Computed properties of ScSb5O12 (R-3m)

This crystal was built from LaSb5O12 (R-3m) by replacing La by Sc.

The geometry is from PBEsol (Quantum ESPRESSO, 40 Ry cutoff) under symmetry constraints. Values from the machine-learned potential MACE-MPA-0 follow a separate relaxation.

Computing times, on virtual CPUs of a shared server
Method | k-points | One run
PBEsol (Quantum ESPRESSO) | 4×4×4 | 2 min on 6 CPUs
MACE-MPA-0 | n/a | 1.2 s on 1 CPU
One run is the wall time to compute the 18-atom cell from scratch, at fixed geometry with those k-points, plus any analysis of its bands, orbitals and charges, which differs between methods.

A machine-learned potential finds that this structure, once disturbed, distorts and gains at least 61 meV per atom.

{"space_group": "R-3m (No. 166, hexagonal axes)", "abc_angstrom": [7.284, 7.284, 15.515], "angles": [90, 90, 120], "sites": [["O", "18h", 0.1325, 0.265, 0.2097], ["O", "18h", 0.2101, 0.4202, 0.0413], ["Sb", "9e", 0, 0.5, 0], ["Sb", "6c", 0, 0, 0.1398], ["Sc", "3b", 0, 0, 0.5]]}

At 0 K, MACE-MPA-0 finds it unstable, with imaginary vibration at the zone centre (down to 169i cm⁻¹).

Property | PBEsol | MACE-MPA-0
Band gap (eV) | 3.02 | n/a
Formation energy (eV/atom) | −1.588 | −1.741
Volume per atom (Å³) | 13.20 | 13.77
Bulk modulus (GPa) | n/a | 103

In PBEsol the gap is indirect; the valence edge is mainly O p.